Relaxed structures: MnCo2Ge

Films of MnCo2Ge with (110) faces were cut to different thicknesses. Each has the bulk's composition, and bare surfaces. Indices refer to the conventional cell of the ordered crystal (Fm-3m). The in-plane lattice was held at the bulk's, and all atoms relaxed.

The (110) surface of MnCo2Ge (Fm-3m), 4.0 Å film, spin-polarized, relaxed in PBEsol (VASP):
8
Lattice="3.9972 0 0 0 5.6529 0 0 0 14.9981" pbc="T T F"
Mn 1.999 0 6.373
Ge 1.999 2.826 6.433
Co 0 1.499 6.651
Co 0 4.154 6.651
Co 1.999 1.328 8.347
Co 1.999 4.325 8.347
Ge 0 0 8.565
Mn 0 2.826 8.625

The (110) surface of MnCo2Ge (Fm-3m), 6.0 Å film, spin-polarized, relaxed in PBEsol (VASP):
12
Lattice="3.9972 0 0 0 5.6529 0 0 0 16.9962" pbc="T T F"
Ge 1.999 2.826 6.426
Mn 1.999 0 6.451
Co 0 1.484 6.624
Co 0 4.169 6.624
Ge 0 0 8.498
Co 1.999 1.426 8.498
Mn 0 2.826 8.498
Co 1.999 4.227 8.498
Co 0 1.484 10.372
Co 0 4.169 10.372
Mn 1.999 0 10.546
Ge 1.999 2.826 10.57

The (110) surface of MnCo2Ge (Fm-3m), 8.0 Å film, spin-polarized, relaxed in PBEsol (VASP):
16
Lattice="3.9972 0 0 0 5.6529 0 0 0 18.9943" pbc="T T F"
Mn 1.999 0 6.432
Ge 1.999 2.826 6.412
Co 0 1.49 6.634
Co 0 4.163 6.634
Ge 0 0 8.5
Co 1.999 1.421 8.492
Mn 0 2.826 8.533
Co 1.999 4.232 8.492
Mn 1.999 0 10.461
Co 0 1.405 10.503
Ge 1.999 2.826 10.495
Co 0 4.248 10.503
Co 1.999 1.336 12.36
Co 1.999 4.317 12.36
Ge 0 0 12.583
Mn 0 2.826 12.562
